Relaxed structures: MgSnF6

Films of MgSnF6 with (11-20) faces were cut to different thicknesses. Each has the bulk's composition, and bare surfaces. The in-plane lattice was held at the bulk's, and all atoms relaxed.

MgSnF6 (R-3), relaxed in HSE06:
{"group": "R-3", "cell": {"a": 5.443, "c": 13.684}, "sites": [["F", "18f", 0.002, 0.4327, 0.2495], ["Mg", "3a", 0, 0, 0], ["Sn", "3b", 0, 0, 0.5]]}

MgSnF6 (R-3), relaxed in PBEsol:
{"group": "R-3", "cell": {"a": 5.321, "c": 13.734}, "sites": [["F", "18f", 0.0011, 0.4043, 0.2497], ["Mg", "3a", 0, 0, 0], ["Sn", "3b", 0, 0, 0.5]]}

MgSnF6 (R-3), relaxed in r2SCAN:
{"group": "R-3", "cell": {"a": 5.205, "c": 13.74}, "sites": [["F", "18f", 0.0007, 0.6111, 0.2497], ["Mg", "3a", 0, 0, 0], ["Sn", "3b", 0, 0, 0.5]]}

The (11-20) surface of MgSnF6 (R-3), 5.3 Å film, relaxed in HSE06:
16
Lattice="7.7686 0.0996 0 -0.2034 5.5366 0 0 0 17.8177" pbc="T T F"
F 7.656 2.321 5.864
F 7.266 4.833 7.532
Sn 7.634 2.929 7.643
F 1.866 3.246 7.63
F 5.612 2.608 7.748
F 3.914 4.982 8.225
Mg 3.775 3.094 8.259
F 0.489 1.25 8.599
F 3.294 1.568 9.219
F 7.434 3.472 9.592
Mg 7.572 5.36 9.559
F 5.939 0.309 10.07
F 1.713 5.109 10.188
Sn 3.713 5.525 10.175
F 4.082 3.621 10.286
F 3.895 0.596 11.954

The (11-20) surface of MgSnF6 (R-3), 5.3 Å film, relaxed in PBEsol:
16
Lattice="7.6627 -0.0001 0 -0.2713 5.5068 0 0 0 17.8177" pbc="T T F"
F 7.516 2.176 5.84
F 7.071 4.704 7.525
Sn 7.473 2.789 7.629
F 1.804 3.272 7.614
F 5.45 2.448 7.708
F 3.866 4.951 8.23
Mg 3.675 3.052 8.276
F 0.532 1.229 8.576
F 3.163 1.524 9.242
Mg -0.251 5.209 9.542
F 7.221 3.309 9.588
F 5.908 0.305 10.11
F 1.62 4.988 10.203
Sn 3.614 5.471 10.189
F 4.016 3.556 10.293
F 3.842 0.577 11.977

The (11-20) surface of MgSnF6 (R-3), 5.3 Å film, relaxed in r2SCAN:
16
Lattice="7.5509 -0.09 0 -0.332 5.4682 0 0 0 17.8177" pbc="T T F"
F 7.385 2.041 5.85
F 6.903 4.571 7.523
Sn 7.312 2.664 7.627
F 1.736 3.264 7.631
F 5.307 2.325 7.687
F 3.811 4.884 8.245
Mg 3.581 2.996 8.277
F 0.514 1.223 8.581
F 3.095 1.467 9.236
Mg -0.303 5.161 9.541
F 7.017 3.183 9.573
F 5.854 0.274 10.131
F 1.542 4.893 10.187
Sn 3.516 5.404 10.19
F 3.925 3.497 10.295
F 3.775 0.558 11.967

The (11-20) surface of MgSnF6 (R-3), 8.0 Å film, relaxed in HSE06:
24
Lattice="7.7686 0.0996 0 -0.2034 5.5366 0 0 0 20.4783" pbc="T T F"
F 0.689 2.784 6.401
F 5.775 1.621 7.119
F 5.732 4.064 7.112
Sn 7.199 2.865 7.813
Mg 4.425 2.833 7.996
F 0.341 1.361 8.839
F 3.486 1.386 8.833
F 0.257 4.236 8.818
F 3.383 4.2 8.852
F 5.848 2.849 9.325
F 5.783 0.078 9.798
Mg 0 0 10.239
Sn 3.884 0.05 10.239
F 1.782 5.559 10.681
F 1.717 2.787 11.153
F 4.182 1.436 11.626
F 4.079 4.25 11.645
F 7.224 4.276 11.64
F 7.308 1.4 11.66
Mg 3.141 2.803 12.482
Sn 0.366 2.771 12.666
F 1.833 1.572 13.366
F 1.79 4.015 13.359
F 6.876 2.852 14.078

The (11-20) surface of MgSnF6 (R-3), 8.0 Å film, relaxed in PBEsol:
24
Lattice="7.6627 -0.0001 0 -0.2713 5.5068 0 0 0 20.4783" pbc="T T F"
F 0.692 2.764 6.393
F 5.644 1.521 7.117
F 5.619 3.985 7.102
Sn 7.085 2.763 7.812
Mg 4.307 2.767 7.995
F 3.364 1.312 8.822
F 0.262 4.249 8.802
F 0.366 1.375 8.854
F 3.227 4.102 8.865
F 5.731 2.766 9.34
F 5.717 0.009 9.713
Mg 0 0 10.239
Sn 3.831 0 10.239
F 1.674 5.497 10.766
F 1.66 2.741 11.139
F 4.164 1.404 11.613
F 7.026 4.131 11.624
F 7.129 1.257 11.676
F 4.028 4.194 11.657
Mg 3.084 2.739 12.484
Sn 0.306 2.743 12.667
F 1.773 1.521 13.377
F 1.748 3.985 13.361
F 6.699 2.742 14.085

The (11-20) surface of MgSnF6 (R-3), 8.0 Å film, relaxed in r2SCAN:
24
Lattice="7.5509 -0.09 0 -0.332 5.4682 0 0 0 20.4783" pbc="T T F"
F 0.7 2.746 6.432
F 5.528 1.438 7.119
F 5.513 3.891 7.105
Sn 6.96 2.663 7.825
Mg 4.176 2.696 7.974
F 3.27 1.237 8.817
F 0.231 4.24 8.807
F 0.354 1.393 8.884
F 3.112 4.008 8.885
F 5.592 2.675 9.329
F 5.642 -0.056 9.674
Mg 0 0 10.239
Sn 3.775 -0.045 10.239
F 1.577 5.434 10.804
F 1.627 2.703 11.149
F 4.106 1.37 11.594
F 6.865 3.985 11.595
F 6.988 1.138 11.671
F 3.949 4.142 11.661
Mg 3.043 2.682 12.504
Sn 0.259 2.716 12.654
F 1.706 1.487 13.373
F 1.691 3.941 13.359
F 6.519 2.633 14.047

The (11-20) surface of MgSnF6 (R-3), 10.6 Å film, relaxed in HSE06:
32
Lattice="7.7686 0.0996 0 -0.2034 5.5366 0 0 0 23.1391" pbc="T T F"
F 0.684 2.784 6.348
F 5.797 1.603 7.104
F 5.714 4.048 7.066
Sn 7.201 2.877 7.765
Mg 4.426 2.813 7.979
F 0.256 4.268 8.746
F 3.486 1.347 8.765
F 0.376 1.416 8.829
F 3.379 4.183 8.816
F 5.865 2.861 9.291
F 5.792 0.082 9.814
Mg 0.011 0.017 10.183
Sn 3.667 5.573 10.21
F 1.758 5.548 10.633
F 4.088 1.48 11.512
F 7.463 1.438 11.627
F 3.983 4.212 11.576
F 7.364 4.242 11.563
F 1.821 2.807 12.506
Sn -0.088 2.781 12.929
Mg 3.771 2.801 12.957
F 5.759 2.836 13.325
F 5.483 5.593 13.848
F 3.407 1.402 14.31
F 0.2 4.172 14.323
F 0.297 1.471 14.374
F 3.324 4.086 14.393
Mg 7.125 0.105 15.16
Sn 4.147 5.577 15.374
F 5.754 1.315 16.035
F 5.634 4.406 16.073
F 2.895 5.57 16.791

The (11-20) surface of MgSnF6 (R-3), 10.6 Å film, relaxed in PBEsol:
32
Lattice="7.6627 -0.0001 0 -0.2713 5.5068 0 0 0 23.1391" pbc="T T F"
F 0.708 2.775 6.368
F 5.706 1.492 7.119
F 5.591 3.956 7.058
Sn 7.097 2.793 7.782
Mg 4.32 2.717 7.984
F 3.368 1.23 8.729
F 0.25 4.329 8.721
F 0.421 1.483 8.898
F 3.223 4.042 8.854
F 5.753 2.78 9.315
F 5.73 0.013 9.719
Mg 0.011 0.041 10.193
Sn 3.551 5.475 10.209
F 1.658 5.479 10.734
F 4.089 1.46 11.463
F 7.136 4.1 11.531
F 3.951 4.16 11.608
F 7.269 1.294 11.676
F 1.767 2.781 12.405
Mg 3.685 2.712 12.946
Sn -0.127 2.786 12.93
F 5.628 2.74 13.42
F 5.334 5.48 13.824
F 3.275 1.27 14.241
F 0.201 4.219 14.285
F 0.328 1.523 14.41
F 3.174 3.931 14.418
Mg 7.038 0.036 15.155
Sn 3.99 5.467 15.357
F 5.653 1.261 16.02
F 5.496 4.304 16.081
F 2.716 5.486 16.771

The (11-20) surface of MgSnF6 (R-3), 10.6 Å film, relaxed in r2SCAN:
32
Lattice="7.5509 -0.09 0 -0.332 5.4682 0 0 0 23.1391" pbc="T T F"
F 0.755 2.757 6.467
F 5.489 3.846 7.063
F 5.64 1.397 7.157
Sn 6.989 2.716 7.835
Mg 4.2 2.623 7.966
F 3.293 1.118 8.709
F 0.204 4.38 8.728
F 3.109 3.911 8.895
F 0.426 1.564 9.013
F 5.61 2.705 9.321
F 5.665 -0.048 9.686
Mg 0.015 0.069 10.234
Sn 3.444 5.372 10.207
F 1.575 5.409 10.791
F 4.053 1.424 11.414
F 6.949 3.962 11.51
F 3.879 4.105 11.629
F 7.107 1.175 11.725
F 1.702 2.748 12.348
Mg 3.594 2.62 12.905
Sn -0.166 2.786 12.932
F 5.496 2.648 13.453
F 5.218 5.362 13.818
F 3.183 1.125 14.126
F 0.168 4.246 14.244
F 0.316 1.571 14.431
F 3.073 3.778 14.411
Mg 6.961 -0.024 15.173
Sn 3.84 5.351 15.304
F 5.521 1.202 15.982
F 5.339 4.221 16.076
F 2.523 5.401 16.672

The (11-20) surface of MgSnF6 (R-3), 13.3 Å film, relaxed in HSE06:
40
Lattice="7.7686 0.0996 0 -0.2034 5.5366 0 0 0 25.7997" pbc="T T F"
F 0.67 2.768 6.306
F 5.699 4.041 7.015
F 5.786 1.595 7.061
Sn 7.188 2.873 7.725
Mg 4.413 2.811 7.925
F 3.469 1.338 8.696
F 0.24 4.278 8.686
F 0.363 1.422 8.801
F 3.367 4.171 8.788
F 5.844 2.861 9.243
F 5.782 0.082 9.768
Mg 0.003 0.006 10.147
Sn 3.656 5.585 10.155
F 1.752 5.549 10.589
F 4.08 1.516 11.434
F 7.369 4.185 11.475
F 7.452 1.416 11.596
F 3.986 4.271 11.568
F 1.831 2.795 12.533
Sn -0.102 2.768 12.9
Mg 3.783 2.818 12.9
F 5.734 2.841 13.267
F 3.579 1.365 14.231
F 0.113 4.221 14.204
F 0.196 1.452 14.324
F 3.485 4.12 14.366
F 5.813 0.087 15.211
Sn 3.909 0.051 15.645
Mg 7.563 5.63 15.653
F 1.784 5.554 16.032
F 1.721 2.775 16.556
F 4.198 1.466 17.012
F 7.202 4.214 16.999
F 7.325 1.359 17.114
F 4.096 4.298 17.104
Mg 3.152 2.825 17.875
Sn 0.377 2.763 18.075
F 1.779 4.041 18.738
F 1.866 1.595 18.785
F 6.896 2.869 19.494

The (11-20) surface of MgSnF6 (R-3), 13.3 Å film, relaxed in PBEsol:
40
Lattice="7.6627 -0.0001 0 -0.2713 5.5068 0 0 0 25.7997" pbc="T T F"
F 0.7 2.749 6.346
F 5.584 3.952 7.024
F 5.692 1.488 7.09
Sn 7.087 2.784 7.758
Mg 4.306 2.727 7.947
F 3.356 1.229 8.676
F 0.241 4.332 8.674
F 0.406 1.484 8.89
F 3.218 4.036 8.862
F 5.734 2.78 9.282
F 5.722 0.013 9.684
Mg 0.004 0.018 10.171
Sn 3.545 5.504 10.177
F 1.656 5.489 10.71
F 4.086 1.527 11.388
F 7.146 4.016 11.437
F 3.965 4.262 11.644
F 7.239 1.244 11.664
F 1.78 2.753 12.41
Sn -0.136 2.753 12.9
Mg 3.696 2.753 12.9
F 5.612 2.753 13.39
F 0.153 4.263 14.136
F 3.426 1.245 14.156
F 0.246 1.49 14.363
F 3.306 3.98 14.412
F 5.736 0.018 15.089
Sn 3.846 0.003 15.623
Mg 7.387 5.489 15.629
F 1.67 5.494 16.116
F 1.657 2.726 16.518
F 4.173 1.471 16.938
F 6.985 4.022 16.91
F 7.15 1.175 17.126
F 4.036 4.278 17.124
Mg 3.085 2.78 17.853
Sn 0.304 2.722 18.042
F 1.699 4.019 18.709
F 1.807 1.554 18.775
F 6.691 2.758 19.454

The (11-20) surface of MgSnF6 (R-3), 13.3 Å film, relaxed in r2SCAN:
40
Lattice="7.5509 -0.09 0 -0.332 5.4682 0 0 0 25.7997" pbc="T T F"
F 0.75 2.72 6.463
F 5.613 1.395 7.145
F 5.49 3.843 7.058
Sn 6.979 2.691 7.826
Mg 4.186 2.645 7.963
F 3.279 1.13 8.694
F 0.208 4.358 8.704
F 3.112 3.918 8.941
F 0.406 1.539 9.012
F 5.6 2.695 9.309
F 5.656 -0.052 9.675
Mg 0.011 0.025 10.223
Sn 3.441 5.415 10.213
F 1.572 5.418 10.794
F 4.047 1.506 11.376
F 6.958 3.854 11.416
F 7.067 1.096 11.733
F 3.905 4.228 11.703
F 1.723 2.71 12.346
Sn -0.166 2.734 12.9
Mg 3.609 2.689 12.9
F 5.495 2.668 13.453
F 3.314 1.15 14.097
F 0.152 4.283 14.067
F 0.26 1.525 14.384
F 3.172 3.872 14.424
F 5.647 -0.04 15.005
Sn 3.778 -0.037 15.587
Mg 7.208 5.353 15.577
F 1.563 5.43 16.125
F 1.619 2.684 16.491
F 6.813 3.839 16.788
F 4.107 1.461 16.859
F 7.011 1.02 17.096
F 3.94 4.248 17.106
Mg 3.033 2.733 17.836
Sn 0.24 2.687 17.974
F 1.729 1.535 18.742
F 1.606 3.983 18.655
F 6.469 2.659 19.337
